Relaxed structures: Co3PtGeSi3

The amount of Ga in Co3PtGeSi3 was varied, by putting it in place of one Co atom in cells of 32 and 16 atoms. In each cell the atoms and the lattice relaxed.

Ga substituting for Co in Co3PtGeSi3 (R3), 8.33% Ga, relaxed in PBE:
32
Lattice="0.035 -7.4871 -2.7288 -6.4997 -3.7114 2.7238 -6.5495 3.7808 -2.7474" pbc="T T T"
Pt -6.473 -3.733 -4.205
Co -4.84 -5.841 -3.203
Co -9.046 -4.141 -3.17
Co -5.582 -1.367 -3.054
Si -7.663 -2.372 -2.485
Si -4.737 -3.617 -2.411
Si -0.62 -5.232 -2.271
Si -10.7 -8.03 -2.247
Si -7.115 -5.142 -2.192
Si -11.486 -3.591 -2.178
Si -3.939 0.388 -2.212
Si -8.204 2.085 -2.245
Si -4.085 -7.976 -2.141
Pt -6.448 -7.459 -1.53
Pt -9.854 -1.884 -1.509
Ge -3.234 -5.567 -1.383
Ge -9.742 -5.547 -1.364
Pt -3.266 -1.828 -1.419
Ge -6.6 0.167 -1.421
Ga -5.964 -2.287 -0.618
Co -4.856 -9.487 -0.481
Co -9.048 -7.764 -0.454
Co -5.492 -4.842 -0.512
Co -1.606 -3.91 -0.503
Co -12.387 -2.216 -0.509
Co -8.059 -3.763 -0.439
Co -8.845 0.561 -0.439
Co -2.259 0.59 -0.431
Si -7.416 -6.133 0.449
Si -8.313 -1.615 0.546
Si -3.84 -3.34 0.552
Ge -6.507 -3.793 1.438

Ga substituting for Co in Co3PtGeSi3 (R3), 16.7% Ga, relaxed in PBE:
16
Lattice="3.1766 5.6505 0.1941 3.2325 -5.6829 -0.1571 -0.0125 -3.9497 -5.8559" pbc="T T T"
Si 4.888 -5.775 -5.644
Si 1.984 -4.564 -5.579
Si 2.66 -7.241 -5.365
Ge 3.116 -1.92 -4.375
Pt 3.231 1.993 -3.982
Ga 3.799 -4.407 -3.751
Co 0.992 -1.136 -3.402
Co 4.863 -0.169 -3.406
Si 5.586 -2.438 -2.289
Si 1.534 -3.826 -2.227
Si 2.592 0.291 -2.247
Pt 3.216 -2.067 -1.794
Ge 3.159 -5.782 -1.42
Co 1.55 1.571 -0.478
Co 3.93 3.24 -0.353
Co 4.072 0.372 -0.239
